Relaxed structures: TiHfCN

One point defect at a time was put into TiHfCN: N vacancy; Ti vacancy; H interstitial. The perfect cell has 32 atoms. Its lattice was held, and the atoms relaxed.

A neutral N vacancy in TiHfCN (P4/mmm), 32-atom cell, relaxed in PBEsol (VASP):
{"group": "I4/mmm", "cell": {"a": 8.915, "c": 8.737}, "sites": [["C", "16n", 0, 0.249, 0.2529], ["Hf", "4d", 0, 0.5, 0.25], ["Hf", "4e", 0, 0, 0.2414], ["Hf", "8f", 0.25, 0.25, 0.25], ["N", "2a", 0, 0, 0], ["N", "4c", 0, 0.5, 0], ["N", "8h", 0.2494, 0.2494, 0], ["Ti", "8i", 0, 0.2532, 0], ["Ti", "8j", 0, 0.2672, 0.5]]}

A neutral Ti vacancy in TiHfCN (P4/mmm), 32-atom cell, relaxed in PBEsol (VASP):
{"group": "I4/mmm", "cell": {"a": 8.915, "c": 8.737}, "sites": [["C", "4d", 0, 0.5, 0.25], ["C", "4e", 0, 0, 0.2645], ["C", "8f", 0.25, 0.25, 0.25], ["Hf", "16n", 0, 0.2475, 0.2462], ["N", "8i", 0, 0.2674, 0], ["N", "8j", 0, 0.2523, 0.5], ["Ti", "2b", 0, 0, 0.5], ["Ti", "4c", 0, 0.5, 0], ["Ti", "8h", 0.2496, 0.2496, 0]]}

A neutral H interstitial in TiHfCN (P4/mmm), 32-atom cell, relaxed in PBEsol (VASP):
33
Lattice="6.3036 0 4.3687 0 6.3036 4.3687 -6.3036 0 4.3687" pbc="T T T"
Ti 1.464 1.528 2.084
Ti -1.556 1.528 2.205
N 0.016 3.101 2.2
H 2.467 1.528 3.657
C -4.718 1.528 4.379
C -1.547 1.528 4.399
C 1.588 1.528 4.401
C 4.735 1.528 4.386
Hf -3.128 3.097 4.392
Hf 0.022 3.112 4.402
Hf 3.205 3.162 4.427
C -1.549 4.667 4.396
C 1.601 4.684 4.395
Hf 0.015 6.25 4.366
Ti -1.58 1.528 6.575
Ti 1.589 1.528 6.612
N -3.135 3.107 6.584
N 0.026 3.104 6.568
N 3.178 3.111 6.582
Ti -4.689 4.658 6.578
Ti -1.51 4.695 6.58
Ti 1.614 4.702 6.578
Ti 4.793 4.665 6.58
N -3.126 6.249 6.582
N 0.016 6.259 6.569
N 3.169 6.253 6.584
Hf 0.015 3.11 8.735
C -1.549 4.693 8.765
C 1.601 4.676 8.764
Hf 0.022 6.248 8.771
Hf 3.205 6.198 8.795
Hf -3.128 6.263 8.761
N 0.026 6.256 10.936
